Relaxed structures: CdZnSe2

In CdZnSe2, every Zn atom was replaced by Mg, Sn or Hg. Each began in the structure of CdZnSe2, and the atoms and the lattice relaxed within its symmetry.

CdSnSe2 (P-6m2), relaxed in PBEsol (VASP):
{"group": "P-6m2", "cell": {"a": 4.838, "c": 5.806}, "sites": [["Cd", "1f", "2/3", "1/3", 0.5], ["Se", "1b", 0, 0, 0.5], ["Se", "1e", "2/3", "1/3", 0], ["Sn", "1a", 0, 0, 0]]}

CdSnSe2 (P3m1), held on the lattice of CdZnSe2, relaxed in PBEsol (VASP):
{"group": "P3m1", "cell": {"a": 4.128, "c": 6.839}, "sites": [["Cd", "1c", "2/3", "1/3", 0.5139], ["Se", "1a", 0, 0, 0.594], ["Se", "1c", "2/3", "1/3", 0.1515], ["Sn", "1a", 0, 0, 0.9887]]}
